Na3BiNi2O6 (C2/m)

The starting structure is that of Na3SbFe2O6 (C2/m), with Fe replaced by Ni, and Sb replaced by Bi.

Method
VASP relaxed the atoms and the lattice in PBE+U, with PBE PAW potentials (O, Na_pv, Ni_pv, Bi), a 520 eV cutoff, Gaussian smearing of 0.05 eV, U = 6.2 eV on Ni d and 5×5×4 k-points along the computed cell's own vectors. r2SCAN was run once at that geometry, with no U, from the same starting spins. The spins are collinear and spin–orbit coupling is left out, so no moment has an orbital part. An atom's moment is the part within a sphere round it, so the atoms' moments needn't add up to the cell's. In a test, such moments on V to Ni lay typically 0.2 to 0.4 μB from measured ordered moments. In a test, a search of spin orders like the one below ended with antiparallel spins for three in four known antiferromagnets, and with parallel ones for seven in eight ferromagnets.

Computing times, on virtual CPUs of a shared server
Method | k-points | Work | Runs | Total CPU time
PBE+U (VASP) | 5×5×4 | 1 cell of 12 atoms, relaxed | 12 | 5.7 h
r2SCAN (VASP) | 5×5×4 | 1 cell of 12 atoms, fixed geometry | 1 | 25 min
A total includes any relaxation, mostly from another method's geometry, and further runs for band edges, spin states, other properties or references, whose cells and meshes can differ.

The PBE+U formation energy is against the pure elements, each relaxed by the same method but with no U on Ni. It includes the fitted corrections of Wang et al. (2021) that the Materials Project uses: −0.687 eV for each O and −2.541 eV for each Ni. In a test on known compounds, such values lay typically 0.05 eV per atom from measured enthalpies, and over 0.18 in one case of ten. It doesn't show whether the crystal is stable against other compounds.

Structure
The crystal is monoclinic, C2/m (No. 12), with a = 5.469 Å, b = 9.477 Å, c = 5.744 Å, β = 108.3°. These and the sites are of the conventional cell, and the computed one has 12 atoms.

Element | Site | Position | Spin moment in PBE+U (μB) | Spin moment in r2SCAN (μB)
O | 8j | 0.2366, 0.1671, 0.2090 | 0.06 | 0.10
O | 4i | 0.7357, 0, 0.2101 | 0.06 | 0.10
Na | 2d | 0, 1/2, 1/2 | 0.00 | 0.00
Na | 4h | 0, 0.1736, 1/2 | 0.00 | 0.00
Ni | 4g | 0, 0.3336, 0 | 1.78 | 1.66
Bi | 2a | 0, 0, 0 | 0.00 | −0.02

Results
Net spin moment of the 12-atom cell: PBE+U gives 4.00 μB, r2SCAN gives 4.00 μB
Formation energy: PBE+U gives −1.597 eV/atom
Volume: PBE+U gives 11.78 Å³ per atom

In PBE+U the state given has parallel spins, and a gap at the computed k-points. Its spins started with sizes of 1 μB on Ni. The crystal was first relaxed from a start with parallel spins, and two other patterns of signs were then tried at that geometry. The first state is the one given. The nearest other had antiparallel spins that cancel, and lay within 1 meV per atom of Ni of it, above or below. So small a difference leaves the true order open. The relaxation kept the symmetry of the atoms and their starting spins. Any distortions of under 0.02 Å were then averaged out.

Experiment
The measured magnetic order is antiferromagnetic (quoted by “Low-energy spin dynamics in a Kitaev material Na3Ni2BiO6 investigated by NMR”, 2024). The measured ordered moment of Ni is 2.16 μB at 2 K (Shangguan et al., 2023; it includes the orbital moment), while PBE+U gives 1.78 μB.